Pb3SnHg2Te6 (Cmmm)

The starting structure is that of PbTe (Fm-3m), with 1/6 of the Pb replaced by Sn and 1/3 of the Pb replaced by Hg in one ordered arrangement.

The geometry is from r2SCAN (VASP, 500 eV cutoff) under symmetry constraints. Single-point runs followed with the hybrid HSE06 (VASP). Values from PBEsol (GPAW) and the machine-learned potential MACE-MPA-0 follow a separate relaxation.

Computing times, on virtual CPUs of a shared Intel Xeon server
Method | k-points | One run
r2SCAN (VASP) | 6×6×5 | not given
r2SCAN (GPAW) | 6×6×5 | 12 min on 8 CPUs
PBEsol (GPAW) | 6×6×5 | 3.5 min on 8 CPUs
HSE06 (VASP) | 6×6×6 | not given
MACE-MPA-0 | n/a | under 1 s on 1 CPU
One run is the wall time to compute the 12-atom cell from scratch, at fixed geometry with those k-points, plus any analysis of its bands, orbitals and charges, which differs between methods. HSE06 (VASP) takes its exact exchange from every second k-point along each axis.

A machine-learned potential finds that this structure, once disturbed, distorts and gains at least 26 meV per atom. HSE06 tends to make a metal's bands too wide and its moments too large, so a GGA is often nearer to measurement. The density of states is a broadened average over interpolated bands, and can be 20% or more from the value at the Fermi level itself.

Orthorhombic, Cmmm (No. 65), with a = 6.377 Å, b = 19.016 Å, c = 6.388 Å
Sn 2c (0, 1/2, 1/2)
Te 4i (0, 0.1716, 0), 4j (0, 0.3376, 1/2), 2b (0, 1/2, 0), 2d (0, 0, 1/2)
Hg 4i (0, 0.3361, 0)
Pb 4j (0, 0.1695, 1/2), 2a (0, 0, 0)

Property | r2SCAN | HSE06 | PBEsol | MACE-MPA-0
Formation energy (eV/atom) | −0.287 | n/a | −0.228 | −0.259
Volume per atom (Å³) | 32.27 | n/a | 30.76 | 33.17
Bulk modulus (GPa) | n/a | n/a | n/a | 36
Density of states within 0.4 eV of E_F (states/eV per atom) | 0.30 | 0.24 | 0.32 | n/a

It has no band gap in r2SCAN, and the states at the Fermi level are mainly Te p. It has none in HSE06 either.

At 0 K, MACE-MPA-0 finds it unstable, with imaginary vibration at the zone centre (down to 35i cm⁻¹).